Relaxed structures: PtN2

In PtN2, a fraction x of the N atoms was replaced by As. Every composition used one cell of 12 atoms with 8 of these sites, and the atoms and the lattice relaxed.

PtN2 (Pa-3), relaxed in PBEsol (VASP):
{"group": "Pa-3", "cell": {"a": 4.8}, "sites": [["N", "8c", 0.0853, 0.5853, 0.9147], ["Pt", "4a", 0, 0, 0]]}

PtAs2 (Pa-3), relaxed in PBEsol (VASP):
{"group": "Pa-3", "cell": {"a": 5.983}, "sites": [["As", "8c", 0.1171, 0.6171, 0.8829], ["Pt", "4a", 0, 0, 0]]}
